In2B2As3Sb (Cm)

The starting structure is that of InAs (F-43m), with 1/2 of the In replaced by B and 1/4 of the As replaced by Sb in one ordered arrangement.

Method
The geometry is from r2SCAN (our DFT code, 500 eV cutoff) under symmetry constraints. Values from PBEsol (our DFT code) and the machine-learned potential MACE-MPA-0 follow a separate relaxation.

Computing times, on virtual CPUs of a shared AMD EPYC server
Method | k-points | One run
r2SCAN (our DFT code) | 11×11×6 | 2 min on 2 CPUs
r2SCAN (VASP) | 11×11×6 | not given
PBEsol (our DFT code) | 11×11×6 | 2.6 min on 1 CPU
r2SCAN+SOC (our DFT code) | 11×11×6 | 2.3 min on 6 CPUs
HSE06 (our DFT code) | 10×10×6 | 63 s on 16 CPUs
MACE-MPA-0 | n/a | under 1 s on 1 CPU
One run is the wall time to compute the 8-atom cell from scratch, at fixed geometry with those k-points, plus any analysis of its bands, orbitals and charges, which differs between methods.

The density of states is a broadened average over interpolated bands, and can be 20% or more from the value at the Fermi level itself.

Structure
The crystal is monoclinic (Cm). Its primitive cell in extended XYZ format, in Å:
8
Lattice="6.4708 -1.9077 0.0339 6.4708 1.9077 0.0339 -1.1406 0 6.938" pbc="T T T"
B 4.939 0 5.811
B 2.263 0 0.34
As -0.914 0 6.768
As 5.67 0 3.851
As 9.148 0 1.404
In 8.247 0 3.835
In 11.684 0 2.164
Sb 2.646 0 5.567

Properties
Property | r2SCAN | PBEsol | MACE-MPA-0
Formation energy (eV/atom) | 0.105 | 0.197 | 0.180
Volume per atom (Å³) | 21.43 | 20.95 | 21.60
Bulk modulus (GPa) | n/a | 68 | 59
Density of states at E_F (states/eV per atom) | 0.11 | 0.20 | n/a
Highest phonon at Γ (cm⁻¹) | n/a | 591 | 393

It has no band gap in r2SCAN. It has none in HSE06 either.

Stability
At 0 K, PBEsol finds no imaginary vibration at the zone centre, though MACE-MPA-0 finds a vibration that is very soft or unstable. In r2SCAN it is unstable against its elements.